Relaxed structures: ZrB2

A uniaxial stress strained ZrB2 along [1-100]. Positive strain is tensile. The atoms and the rest of the lattice relaxed, so that the only stress is the imposed one.

ZrB2 (P6/mmm), relaxed in SCAN+rVV10 (VASP):
{"group": "P6/mmm", "cell": {"a": 3.159, "c": 3.546}, "sites": [["B", "2d", "1/3", "2/3", 0.5], ["Zr", "1a", 0, 0, 0]]}

ZrB2 (P6/mmm), -0.8% uniaxial strain along [1-100], relaxed in r2SCAN (our DFT code):
{"group": "Cmmm", "cell": {"a": 3.167, "b": 5.441, "c": 3.56}, "sites": [["B", "4j", 0, 0.3335, 0.5], ["Zr", "2a", 0, 0, 0]]}

ZrB2 (P6/mmm), -0.8% uniaxial strain along [1-100], relaxed in PBEsol (our DFT code):
{"group": "Cmmm", "cell": {"a": 3.155, "b": 5.42, "c": 3.516}, "sites": [["B", "4j", 0, 0.3334, 0.5], ["Zr", "2a", 0, 0, 0]]}

ZrB2 (P6/mmm), -0.8% uniaxial strain along [1-100], relaxed in SCAN+rVV10 (VASP):
{"group": "Cmmm", "cell": {"a": 3.16, "b": 5.428, "c": 3.554}, "sites": [["B", "4j", 0, 0.3335, 0.5], ["Zr", "2a", 0, 0, 0]]}

ZrB2 (P6/mmm), -0.8% uniaxial strain along [1-100], relaxed in LAK (VASP):
{"group": "Cmmm", "cell": {"a": 3.184, "b": 5.469, "c": 3.584}, "sites": [["B", "4j", 0, 0.3335, 0.5], ["Zr", "2a", 0, 0, 0]]}

ZrB2 (P6/mmm), -0.8% uniaxial strain along [1-100], relaxed in HSE06 (our DFT code):
{"group": "Cmmm", "cell": {"a": 3.16, "b": 5.428, "c": 3.53}, "sites": [["B", "4j", 0, 0.3334, 0.5], ["Zr", "2a", 0, 0, 0]]}

ZrB2 (P6/mmm), -1.6% uniaxial strain along [1-100], relaxed in r2SCAN (our DFT code):
{"group": "Cmmm", "cell": {"a": 3.168, "b": 5.397, "c": 3.568}, "sites": [["B", "4j", 0, 0.3336, 0.5], ["Zr", "2a", 0, 0, 0]]}

ZrB2 (P6/mmm), -1.6% uniaxial strain along [1-100], relaxed in PBEsol (our DFT code):
{"group": "Cmmm", "cell": {"a": 3.156, "b": 5.376, "c": 3.524}, "sites": [["B", "4j", 0, 0.3334, 0.5], ["Zr", "2a", 0, 0, 0]]}

ZrB2 (P6/mmm), -1.6% uniaxial strain along [1-100], relaxed in SCAN+rVV10 (VASP):
{"group": "Cmmm", "cell": {"a": 3.16, "b": 5.384, "c": 3.562}, "sites": [["B", "4j", 0, 0.3336, 0.5], ["Zr", "2a", 0, 0, 0]]}

ZrB2 (P6/mmm), -1.6% uniaxial strain along [1-100], relaxed in LAK (VASP):
{"group": "Cmmm", "cell": {"a": 3.185, "b": 5.425, "c": 3.591}, "sites": [["B", "4j", 0, 0.3336, 0.5], ["Zr", "2a", 0, 0, 0]]}

ZrB2 (P6/mmm), -1.6% uniaxial strain along [1-100], relaxed in HSE06 (our DFT code):
{"group": "Cmmm", "cell": {"a": 3.161, "b": 5.384, "c": 3.537}, "sites": [["B", "4j", 0, 0.3335, 0.5], ["Zr", "2a", 0, 0, 0]]}

ZrB2 (P6/mmm), -2.4% uniaxial strain along [1-100], relaxed in r2SCAN (our DFT code):
{"group": "Cmmm", "cell": {"a": 3.169, "b": 5.353, "c": 3.576}, "sites": [["B", "4j", 0, 0.3336, 0.5], ["Zr", "2a", 0, 0, 0]]}

ZrB2 (P6/mmm), -2.4% uniaxial strain along [1-100], relaxed in PBEsol (our DFT code):
{"group": "Cmmm", "cell": {"a": 3.156, "b": 5.332, "c": 3.532}, "sites": [["B", "4j", 0, 0.3334, 0.5], ["Zr", "2a", 0, 0, 0]]}

ZrB2 (P6/mmm), -2.4% uniaxial strain along [1-100], relaxed in LDA (Quantum ESPRESSO):
{"group": "Cmmm", "cell": {"a": 3.136, "b": 5.298, "c": 3.515}, "sites": [["B", "4j", 0, 0.3334, 0.5], ["Zr", "2a", 0, 0, 0]]}

ZrB2 (P6/mmm), -2.4% uniaxial strain along [1-100], relaxed in SCAN+rVV10 (VASP):
{"group": "Cmmm", "cell": {"a": 3.161, "b": 5.34, "c": 3.57}, "sites": [["B", "4j", 0, 0.3336, 0.5], ["Zr", "2a", 0, 0, 0]]}

ZrB2 (P6/mmm), -2.4% uniaxial strain along [1-100], relaxed in LAK (VASP):
{"group": "Cmmm", "cell": {"a": 3.185, "b": 5.381, "c": 3.599}, "sites": [["B", "4j", 0, 0.3336, 0.5], ["Zr", "2a", 0, 0, 0]]}

ZrB2 (P6/mmm), -2.4% uniaxial strain along [1-100], relaxed in HSE06 (our DFT code):
{"group": "Cmmm", "cell": {"a": 3.162, "b": 5.34, "c": 3.545}, "sites": [["B", "4j", 0, 0.3335, 0.5], ["Zr", "2a", 0, 0, 0]]}

ZrB2 (P6/mmm), -2.4% uniaxial strain along [1-100], other dimensions held, relaxed in r2SCAN (our DFT code):
{"group": "Cmmm", "cell": {"a": 3.167, "b": 5.353, "c": 3.553}, "sites": [["B", "4j", 0, 0.3336, 0.5], ["Zr", "2a", 0, 0, 0]]}

ZrB2 (P6/mmm), -2.4% uniaxial strain along [1-100], other dimensions held, relaxed in PBEsol (our DFT code):
{"group": "Cmmm", "cell": {"a": 3.154, "b": 5.332, "c": 3.508}, "sites": [["B", "4j", 0, 0.3334, 0.5], ["Zr", "2a", 0, 0, 0]]}

ZrB2 (P6/mmm), -2.4% uniaxial strain along [1-100], other dimensions held, relaxed in SCAN+rVV10 (VASP):
{"group": "Cmmm", "cell": {"a": 3.159, "b": 5.34, "c": 3.546}, "sites": [["B", "4j", 0, 0.3336, 0.5], ["Zr", "2a", 0, 0, 0]]}

ZrB2 (P6/mmm), -2.4% uniaxial strain along [1-100], other dimensions held, relaxed in LAK (VASP):
{"group": "Cmmm", "cell": {"a": 3.183, "b": 5.381, "c": 3.576}, "sites": [["B", "4j", 0, 0.3336, 0.5], ["Zr", "2a", 0, 0, 0]]}

ZrB2 (P6/mmm), -2.4% uniaxial strain along [1-100], other dimensions held, relaxed in HSE06 (our DFT code):
{"group": "Cmmm", "cell": {"a": 3.159, "b": 5.34, "c": 3.524}, "sites": [["B", "4j", 0, 0.3335, 0.5], ["Zr", "2a", 0, 0, 0]]}
